Relaxed structures: PdCu3

In PdCu3, one Pd atom in 8 was replaced by Zn or Pt. All runs used one cell of 32 atoms, in which the atoms and the lattice relaxed.

Zn substituting for Pd in PdCu3 (Pm-3m), 1 in 8, relaxed in PBE (GPAW):
{"group": "Pm-3m", "cell": {"a": 7.446}, "sites": [["Cu", "12i", 0, 0.2484, 0.2484], ["Cu", "12j", 0.2501, 0.2501, 0.5], ["Pd", "1b", 0.5, 0.5, 0.5], ["Pd", "3c", 0, 0.5, 0.5], ["Pd", "3d", 0, 0, 0.5], ["Zn", "1a", 0, 0, 0]]}

Pt substituting for Pd in PdCu3 (Pm-3m), 1 in 8, relaxed in PBE (GPAW):
{"group": "Pm-3m", "cell": {"a": 7.458}, "sites": [["Cu", "12i", 0, 0.25, 0.25], ["Cu", "12j", 0.2501, 0.2501, 0.5], ["Pd", "1b", 0.5, 0.5, 0.5], ["Pd", "3c", 0, 0.5, 0.5], ["Pd", "3d", 0, 0, 0.5], ["Pt", "1a", 0, 0, 0]]}
